Orthorhombic SnPbZrTiO6 from first principles

This crystal was derived from Pb2ZrTiO6 (I4mm; itself made from PbTiO3 by substitution) by replacing 50% of the Pb by Sn in an ordered pattern.

Structure relaxed by PBEsol in the program VASP. Also run on that structure: the hybrid HSE06 (VASP) and r2SCAN (VASP).

Computing times, on virtual CPUs of a shared server
Method | k-points | One run
PBEsol (VASP) | 6×6×6 | 4.8 min on 1 CPU
r2SCAN (VASP) | 6×6×6 | 3.8 min on 2 CPUs
HSE06 (VASP) | 3×3×3 | 7.8 min on 6 CPUs
One run is the wall time to compute the 10-atom cell from scratch, at fixed geometry with those k-points, plus any analysis of its bands, orbitals and charges, which differs between methods.

A machine-learned potential finds that this structure, once disturbed, distorts and gains at least 6 meV per atom. The HSE06 k-mesh misses a band edge, which was reached by a step of 0.74 eV along the PBEsol bands. Spin-orbit coupling is left out of the properties listed below, though the crystal holds Pb.

The crystal is orthorhombic, Imm2 (No. 44), with a = 5.607 Å, b = 5.662 Å, c = 8.417 Å. Its sites are O 8e (0.249, 0.238, 0.259), 2a (0, 0, 0.483), 2a (0, 0, 0.002); Ti 2a (0, 0, 0.216); Zr 2a (0, 0, 0.711); Sn 2b (1/2, 0, 0.422); Pb 2b (0, 1/2, 0.441). Zr has 6 O at 1.92 to 2.45 Å; Ti has 6 O at 1.80 to 2.25 Å; Sn has 4 O at 2.38 Å.

At 0 K, PBEsol finds it unstable, with imaginary vibration at the zone centre (down to 60i cm⁻¹).

Property | Method and value
Band gap (eV) | PBEsol gives 1.57, HSE06 gives 2.78, r2SCAN gives 1.90
Formation energy (eV/atom) | PBEsol gives −2.467
Volume per atom (Å³) | PBEsol gives 13.36
Harmonic-mean hole mass (m_e) | PBEsol gives 0.55, r2SCAN gives 0.59
Mean electronic permittivity | PBEsol gives 6.90

In PBEsol the gap is indirect; the valence edge is mainly O p and Sn s; the conduction edge is mainly Ti d. The machine-learned potential MACE-MPA-0 has no result, as it relaxes the crystal to another structure.